Relaxed structures: InGa3Se4Te2

The amount of S in InGa3Se4Te2 was varied, by putting it in place of one Te atom (next to 3 Ga) in cells of 60, 30 and 20 atoms. In each cell the atoms and the lattice relaxed.

InGa3Se4Te2 (Cm), relaxed in HSE06:
{"group": "Cm", "cell": {"a": 13.262, "b": 4.062, "c": 11.952, "beta": 114.54}, "sites": [["Ga", "2a", 0.1596, 0, 0.0713], ["Ga", "2a", 0.3434, 0.5, 0.9277], ["Ga", "2a", 0.3439, 0.5, 0.4097], ["In", "2a", 0.1637, 0, 0.5718], ["Se", "2a", 0.3353, 0, 0.0485], ["Se", "2a", 0.3455, 0, 0.5347], ["Se", "2a", 0.499, 0.5, 0.3643], ["Se", "2a", 0.5, 0.5, 0.883], ["Te", "2a", 0.1544, 0.5, 0.2109], ["Te", "2a", 0.1553, 0.5, 0.728]]}

S substituting for Te (next to 3 Ga) in InGa3Se4Te2 (Cm), 8.33% S, relaxed in HSE06:
60
Lattice="0 12.1271 0 -1.6368 6.0636 -10.8325 -13.2519 0 -0.0093" pbc="T T T"
Ga -13.147 6.064 -10.051
Ga -6.512 8.085 -10.055
Ga -13.189 10.118 -10.103
Ga -6.573 12.127 -10.065
Ga -13.189 14.137 -10.103
Ga -6.512 16.169 -10.055
Se -2.246 10.169 -9.662
Se -2.246 14.085 -9.662
Se -8.81 8.087 -9.558
Se -8.867 12.127 -9.561
Se -8.81 16.167 -9.558
Se -2.191 6.064 -9.547
Te -11.646 6.064 -7.881
Te -5.007 8.091 -7.883
Te -11.717 10.096 -7.906
Te -5.062 12.127 -7.902
Te -11.717 14.159 -7.906
Te -5.007 16.164 -7.883
In -12.565 4.055 -6.176
In -5.89 6.064 -6.174
In -12.565 8.073 -6.176
In -5.95 10.105 -6.199
In -12.578 12.127 -6.206
In -5.95 14.149 -6.199
Se -8.497 6.064 -5.805
Se -8.547 10.104 -5.813
Se -1.924 12.127 -5.813
Se -8.547 14.151 -5.813
Se -1.898 4.099 -5.688
Se -1.898 8.028 -5.688
Ga -9.13 4.047 -4.445
Ga -9.13 8.08 -4.445
Ga -2.519 10.115 -4.435
Ga -9.142 12.127 -4.447
Ga -2.519 14.139 -4.435
Ga -2.496 6.064 -4.255
Se -11.425 12.127 -3.952
Se -11.404 4.063 -3.929
Se -4.801 6.064 -3.882
Se -11.404 8.064 -3.929
Se -4.799 10.111 -3.942
Se -4.799 14.143 -3.942
Te -0.983 2.06 -2.297
Te -7.6 4.041 -2.291
Te -7.6 8.086 -2.291
Te -0.983 10.068 -2.297
Te -7.61 12.127 -2.291
S -1.331 6.064 -2.209
Ga -1.778 4.158 -0.879
Ga -1.778 7.969 -0.879
Ga -8.365 2.025 -0.768
Ga -8.389 6.064 -0.787
Ga -8.365 10.102 -0.768
Ga -1.725 12.127 -0.766
Se -4.214 4.057 -0.556
Se -10.834 6.064 -0.586
Se -4.214 8.07 -0.556
Se -10.812 2.016 -0.545
Se -10.812 10.111 -0.545
Se -4.17 12.127 -0.541

S substituting for Te (next to 3 Ga) in InGa3Se4Te2 (Cm), 8.33% S, relaxed in PBEsol:
60
Lattice="0 12.0012 0 -1.6401 6.0006 -10.5817 -13.0495 0 -0.0439" pbc="T T T"
Ga -13.02 10.013 -9.901
Ga -13.02 13.989 -9.901
Ga -12.977 6.001 -9.848
Ga -6.441 8.001 -9.832
Ga -6.513 12.001 -9.847
Ga -6.441 16.001 -9.832
Se -2.27 10.063 -9.356
Se -2.27 13.939 -9.356
Se -8.729 8.006 -9.272
Se -8.799 12.001 -9.285
Se -8.729 15.996 -9.272
Se -2.213 6.001 -9.243
Te -11.388 6.001 -7.756
Te -11.459 9.991 -7.78
Te -4.923 12.001 -7.755
Te -11.459 14.012 -7.78
Te -4.853 8.008 -7.733
Te -4.853 15.994 -7.733
In -12.386 4.014 -6.064
In -12.386 7.987 -6.064
In -5.878 9.997 -6.064
In -12.4 12.001 -6.093
In -5.878 14.005 -6.064
In -5.817 6.001 -6.042
Se -8.428 6.001 -5.761
Se -8.482 9.999 -5.768
Se -1.956 12.001 -5.755
Se -8.482 14.004 -5.768
Se -1.931 4.059 -5.628
Se -1.931 7.942 -5.628
Ga -9.011 4.004 -4.356
Ga -9.011 7.997 -4.356
Ga -9.019 12.001 -4.355
Ga -2.494 10.012 -4.33
Ga -2.494 13.991 -4.33
Ga -2.471 6.001 -4.15
Se -11.276 4.03 -3.787
Se -11.276 7.971 -3.787
Se -4.766 10.008 -3.78
Se -11.296 12.001 -3.809
Se -4.766 13.994 -3.78
Se -4.771 6.001 -3.724
Te -0.886 2.039 -2.254
Te -7.412 3.998 -2.267
Te -7.412 8.003 -2.267
Te -0.886 9.963 -2.254
Te -7.417 12.001 -2.261
S -1.232 6.001 -2.164
Ga -8.247 2.004 -0.756
Ga -1.76 4.11 -0.848
Ga -8.283 6.001 -0.786
Ga -1.76 7.891 -0.848
Ga -8.247 9.997 -0.756
Se -10.725 6.001 -0.691
Ga -1.704 12.001 -0.738
Se -10.692 1.994 -0.644
Se -4.198 4.013 -0.636
Se -4.198 7.988 -0.636
Se -10.692 10.008 -0.644
Se -4.148 12.001 -0.62

S substituting for Te (next to 3 Ga) in InGa3Se4Te2 (Cm), 8.33% S, relaxed in r2SCAN:
60
Lattice="0 12.1073 0 -1.6347 6.0537 -10.7633 -13.2421 0 -0.0081" pbc="T T T"
Ga -13.137 6.054 -9.994
Ga -6.506 8.072 -9.997
Ga -13.181 10.101 -10.046
Ga -6.571 12.107 -10.011
Ga -13.181 14.113 -10.046
Ga -6.506 16.143 -9.997
Se -2.24 10.15 -9.583
Se -2.24 14.064 -9.583
Se -2.183 6.054 -9.468
Se -8.796 8.074 -9.478
Se -8.858 12.107 -9.485
Se -8.796 16.14 -9.478
Te -11.693 10.08 -7.865
Te -5.051 12.107 -7.859
Te -11.693 14.135 -7.865
Te -11.62 6.054 -7.84
Te -4.988 8.077 -7.838
Te -4.988 16.137 -7.838
In -5.954 10.087 -6.153
In -12.572 12.107 -6.16
In -5.954 14.127 -6.153
In -12.56 4.048 -6.132
In -5.888 6.054 -6.124
In -12.56 8.059 -6.132
Se -8.501 6.054 -5.782
Se -8.556 10.086 -5.791
Se -1.934 12.107 -5.796
Se -8.556 14.128 -5.791
Se -1.908 4.094 -5.669
Se -1.908 8.014 -5.669
Ga -9.131 4.041 -4.414
Ga -9.131 8.066 -4.414
Ga -2.52 10.099 -4.408
Ga -9.14 12.107 -4.416
Ga -2.52 14.115 -4.408
Ga -2.491 6.054 -4.224
Se -11.398 4.061 -3.88
Se -11.398 8.046 -3.88
Se -4.792 10.095 -3.896
Se -11.414 12.107 -3.903
Se -4.792 14.12 -3.896
Se -4.788 6.054 -3.831
Te -0.97 2.057 -2.281
Te -7.587 4.034 -2.274
Te -7.587 8.073 -2.274
Te -0.97 10.051 -2.281
Te -7.593 12.107 -2.272
S -1.304 6.054 -2.193
Ga -1.777 4.152 -0.866
Ga -1.777 7.955 -0.866
Ga -8.362 2.021 -0.752
Ga -8.392 6.054 -0.774
Ga -8.362 10.086 -0.752
Ga -1.725 12.107 -0.751
Se -10.809 2.012 -0.565
Se -4.214 4.05 -0.576
Se -10.838 6.054 -0.608
Se -4.214 8.057 -0.576
Se -10.809 10.095 -0.565
Se -4.17 12.107 -0.56

S substituting for Te (next to 3 Ga) in InGa3Se4Te2 (Cm), 16.7% S, relaxed in HSE06:
30
Lattice="-6.6253 -6.0302 0.0011 -6.6253 6.0302 0.0011 4.9977 0 -10.768" pbc="T T T"
Ga 0.105 -1.999 -10.037
Ga -6.537 0 -9.994
Ga 0.105 1.999 -10.037
Se -2.203 -1.95 -9.587
Se -2.203 1.95 -9.587
Se -8.827 0 -9.471
Te -5.039 -4.005 -7.844
Te -5.023 0 -7.837
Te -5.039 4.005 -7.844
In -5.942 -1.999 -6.127
In 0.73 0 -6.134
In -5.942 1.999 -6.127
Se -1.88 0 -5.792
Se -1.904 -4.073 -5.675
Se -1.904 4.073 -5.675
Ga -2.508 -1.994 -4.41
Ga -2.508 1.994 -4.41
Ga -9.121 0 -4.233
Se -4.779 -1.983 -3.881
Se -4.779 1.983 -3.881
Se -11.425 0 -3.845
Te -7.584 -3.982 -2.285
Te -7.584 3.982 -2.285
S -7.938 0 -2.198
Ga -8.382 -1.899 -0.862
Ga -8.382 1.899 -0.862
Ga -1.727 0 -0.764
Se -4.198 -4.04 -0.567
Se -4.174 0 -0.591
Se -4.198 4.04 -0.567

S substituting for Te (next to 3 Ga) in InGa3Se4Te2 (Cm), 16.7% S, relaxed in PBEsol:
30
Lattice="-6.527 -5.9669 -0.0167 -6.527 5.9669 -0.0167 4.8948 0 -10.4944" pbc="T T T"
Ga 0.074 -1.977 -9.794
Ga -6.479 0 -9.77
Ga 0.074 1.977 -9.794
Se -2.224 -1.932 -9.275
Se -2.224 1.932 -9.275
Se -8.76 0 -9.188
Te -4.885 -3.961 -7.694
Te -4.883 0 -7.689
Te -4.885 3.961 -7.694
In -5.87 -1.98 -5.99
In 0.703 0 -5.982
In -5.87 1.98 -5.99
Se -1.911 0 -5.733
Se -1.941 -4.032 -5.612
Se -1.941 4.032 -5.612
Ga -2.49 -1.972 -4.304
Ga -2.49 1.972 -4.304
Ga -9 0 -4.143
Se -4.75 -1.951 -3.717
Se -11.299 0 -3.702
Se -4.75 1.951 -3.717
Te -7.396 -3.939 -2.26
Te -7.396 3.939 -2.26
S -7.741 0 -2.169
Ga -8.267 -1.883 -0.846
Ga -8.267 1.883 -0.846
Se -4.163 0 -0.677
Ga -1.718 0 -0.743
Se -4.182 -3.997 -0.648
Se -4.182 3.997 -0.648

S substituting for Te (next to 3 Ga) in InGa3Se4Te2 (Cm), 16.7% S, relaxed in r2SCAN:
30
Lattice="-6.6178 -6.0207 0.0009 -6.6178 6.0207 0.0009 4.9918 0 -10.7032" pbc="T T T"
Ga 0.105 -1.996 -9.983
Ga 0.105 1.996 -9.983
Ga -6.532 0 -9.944
Se -2.195 -1.95 -9.513
Se -2.195 1.95 -9.513
Se -8.814 0 -9.401
Te -5.018 -3.999 -7.805
Te -5.008 0 -7.799
Te -5.018 3.999 -7.805
In -5.943 -1.997 -6.087
In 0.727 0 -6.088
In -5.943 1.997 -6.087
Se -1.89 0 -5.774
Se -1.918 -4.067 -5.655
Se -1.918 4.067 -5.655
Ga -2.514 -1.99 -4.382
Ga -2.514 1.99 -4.382
Ga -9.109 0 -4.202
Se -4.778 -1.975 -3.837
Se -11.406 0 -3.797
Se -4.778 1.975 -3.837
Te -7.567 -3.975 -2.271
Te -7.567 3.975 -2.271
S -7.903 0 -2.183
Ga -8.372 -1.895 -0.85
Ga -1.732 0 -0.753
Ga -8.372 1.895 -0.85
Se -4.196 -4.034 -0.586
Se -4.18 0 -0.611
Se -4.196 4.034 -0.586

S substituting for Te (next to 3 Ga) in InGa3Se4Te2 (Cm), 25% S, relaxed in HSE06:
20
Lattice="-6.6152 1.9973 0.0044 0.0056 8.0075 0.0007 -1.6218 -2.004 -10.7157" pbc="T T T"
Ga -6.486 -0.022 -9.991
Ga -6.521 4.016 -9.983
Se -2.206 2.056 -9.517
Se -2.172 5.945 -9.531
Te -4.991 -0.012 -7.815
Te -5.039 4.004 -7.794
In -5.927 1.978 -6.107
In -5.888 6.017 -6.066
Se -1.896 -0.06 -5.667
Se -1.876 4.062 -5.659
Ga -2.504 2.002 -4.387
Ga -2.483 6.002 -4.208
Se -4.773 1.989 -3.859
Se -4.779 6.031 -3.791
Te -0.94 1.999 -2.291
S -1.28 5.999 -2.187
Ga -1.74 4.092 -0.854
Ga -1.728 7.91 -0.859
Se -4.182 4.015 -0.58
Se -4.173 7.991 -0.61

S substituting for Te (next to 3 Ga) in InGa3Se4Te2 (Cm), 25% S, relaxed in PBEsol:
20
Lattice="-6.5113 1.9756 -0.0147 0.0073 7.9261 0.0021 -1.6281 -1.9858 -10.4713" pbc="T T T"
Ga -6.422 -0.024 -9.777
Ga -6.449 3.972 -9.765
Se -2.228 2.029 -9.216
Se -2.201 5.88 -9.236
Te -4.838 -0.016 -7.679
Te -4.883 3.962 -7.651
In -5.845 1.952 -5.981
In -5.815 5.957 -5.94
Se -1.927 -0.064 -5.607
Se -1.913 4.023 -5.601
Ga -2.481 1.981 -4.284
Ga -2.462 5.939 -4.104
Se -4.742 1.959 -3.701
Se -4.752 5.985 -3.637
Te -0.844 1.976 -2.251
S -1.186 5.936 -2.144
Ga -1.718 4.043 -0.823
Ga -1.716 7.835 -0.833
Se -4.16 3.973 -0.66
Se -4.161 7.91 -0.693

S substituting for Te (next to 3 Ga) in InGa3Se4Te2 (Cm), 25% S, relaxed in r2SCAN:
20
Lattice="-6.6058 1.9942 0.0039 0.0058 7.9957 0.0011 -1.6205 -2.0016 -10.6581" pbc="T T T"
Ga -6.479 -0.023 -9.946
Ga -6.51 4.01 -9.935
Se -2.166 5.937 -9.467
Se -2.197 2.049 -9.45
Te -4.972 -0.013 -7.784
Te -5.018 3.999 -7.759
In -5.926 1.975 -6.072
In -5.886 6.009 -6.027
Se -1.909 -0.061 -5.649
Se -1.888 4.057 -5.641
Ga -2.509 1.999 -4.361
Ga -2.482 5.993 -4.179
Se -4.772 1.981 -3.819
Se -4.773 6.025 -3.748
Te -0.93 1.995 -2.28
S -1.257 5.99 -2.174
Ga -1.736 4.086 -0.842
Ga -1.728 7.898 -0.849
Se -4.176 4.01 -0.597
Se -4.174 7.979 -0.63
